Orthorhombic Ti2TaRu from first principles

This crystal was modelled from Ti2TaIr (Ama2) by replacing Ir by Ru.

Structure relaxed by r2SCAN in the program VASP. Also run on that structure: the hybrid HSE06 (VASP). Relaxed separately: PBEsol (VASP) and the machine-learned potential SevenNet-0.

Computing times, on virtual CPUs of a shared AMD EPYC server
Method | k-points | One run
r2SCAN (VASP) | 7×7×7 | 4.9 min on 2 CPUs
PBEsol (VASP) | 7×7×7 | 2.9 min on 1 CPU
MGGAC (VASP) | 7×7×7 | 6 min on 2 CPUs
HSE06 (VASP) | 6×6×6 | 29 min on 16 CPUs
SevenNet-0 | n/a | under 1 s on 1 CPU
One run is the wall time to compute the 8-atom cell from scratch, at fixed geometry with those k-points, plus any analysis of its bands, orbitals and charges, which differs between methods. HSE06 (VASP) takes its exact exchange from every second k-point along each axis.

HSE06 tends to make a metal's bands too wide and its moments too large, so a GGA is often nearer to measurement. The density of states is a broadened average over interpolated bands, and can be 20% or more from the value at the Fermi level itself.

Method | Formation energy (eV/atom) | Volume per atom (Å³) | Bulk modulus (GPa) | Density of states at E_F (states/eV per atom)
r2SCAN | −0.288 | 16.14 | n/a | 0.98
HSE06 | n/a | n/a | n/a | 0.57
PBEsol | −0.269 | 15.68 | n/a | 1.19
SevenNet-0 | −0.400 | 16.15 | 185 | n/a

It has no band gap in r2SCAN. It has none in HSE06 either.

At 0 K, SevenNet-0 finds no imaginary vibration in a supercell of 64 atoms.

The crystal is orthorhombic (Ama2). Its primitive cell in JSON:
{"lattice_angstrom": [[5.1426, 0.0, 0.0], [0.0, 3.6589, 3.4319], [0.0, -3.6589, 3.4319]], "species": ["Ti", "Ti", "Ti", "Ti", "Ta", "Ta", "Ru", "Ru"], "fractional": [[0.0, 0.998, 0.998], [0.5, 0.998, 0.998], [0.25, 0.5152, 0.2491], [0.75, 0.2491, 0.5152], [0.25, 0.4764, 0.7456], [0.75, 0.7456, 0.4764], [0.25, 0.9958, 0.5002], [0.75, 0.5002, 0.9958]]}